Relaxed structures: Nb5Mn

In Nb5Mn, every Mn atom was replaced by Fe or Ni. Each began in the structure of Nb5Mn, and the atoms and the lattice relaxed within its symmetry.

Nb5Ni (P4/mmm), relaxed in PBEsol (Quantum ESPRESSO):
{"group": "P4/mmm", "cell": {"a": 3.255, "c": 9.244}, "sites": [["Nb", "1a", 0, 0, 0], ["Nb", "2g", 0, 0, 0.3476], ["Nb", "2h", 0.5, 0.5, 0.1762], ["Ni", "1d", 0.5, 0.5, 0.5]]}
